Relaxed structures: Nb4ZrCN4

In Nb4ZrCN4 at 7.5 GPa, every Nb atom was replaced by V or Ta. Each began in the structure of Nb4ZrCN4, and the atoms and the lattice relaxed at 7.5 GPa within its symmetry.

V4ZrCN4 (R3m), at 7.5 GPa, relaxed in r2SCAN:
{"group": "R3m", "cell": {"a": 2.959, "c": 36.151}, "sites": [["C", "3a", 0, 0, 0.3971], ["N", "3a", 0, 0, 0.2063], ["N", "3a", 0, 0, 0.6027], ["N", "3a", 0, 0, 0.795], ["N", "3a", 0, 0, 0.999], ["V", "3a", 0, 0, 0.0949], ["V", "3a", 0, 0, 0.3004], ["V", "3a", 0, 0, 0.7004], ["V", "3a", 0, 0, 0.9035], ["Zr", "3a", 0, 0, 0.5007]]}

V4ZrCN4 (R3m), at 7.5 GPa, relaxed in PBE:
{"group": "R3m", "cell": {"a": 2.968, "c": 36.249}, "sites": [["C", "3a", 0, 0, 0.6029], ["N", "3a", 0, 0, 0.0009], ["N", "3a", 0, 0, 0.2051], ["N", "3a", 0, 0, 0.3973], ["N", "3a", 0, 0, 0.7937], ["V", "3a", 0, 0, 0.0966], ["V", "3a", 0, 0, 0.2999], ["V", "3a", 0, 0, 0.6994], ["V", "3a", 0, 0, 0.9048], ["Zr", "3a", 0, 0, 0.4994]]}

Ta4ZrCN4 (R3m), at 7.5 GPa, relaxed in r2SCAN (doubtful):
{"group": "R3m", "cell": {"a": 3.117, "c": 38.378}, "sites": [["C", "3a", 0, 0, 0.399], ["N", "3a", 0, 0, 0.2035], ["N", "3a", 0, 0, 0.6005], ["N", "3a", 0, 0, 0.7981], ["N", "3a", 0, 0, 0.9988], ["Ta", "3a", 0, 0, 0.0973], ["Ta", "3a", 0, 0, 0.299], ["Ta", "3a", 0, 0, 0.7015], ["Ta", "3a", 0, 0, 0.9013], ["Zr", "3a", 0, 0, 0.501]]}

Ta4ZrCN4 (R3m), at 7.5 GPa, relaxed in PBE:
{"group": "R3m", "cell": {"a": 3.126, "c": 38.519}, "sites": [["C", "3a", 0, 0, 0.601], ["N", "3a", 0, 0, 0.001], ["N", "3a", 0, 0, 0.2018], ["N", "3a", 0, 0, 0.3995], ["N", "3a", 0, 0, 0.7969], ["Ta", "3a", 0, 0, 0.099], ["Ta", "3a", 0, 0, 0.2989], ["Ta", "3a", 0, 0, 0.7006], ["Ta", "3a", 0, 0, 0.9023], ["Zr", "3a", 0, 0, 0.4992]]}
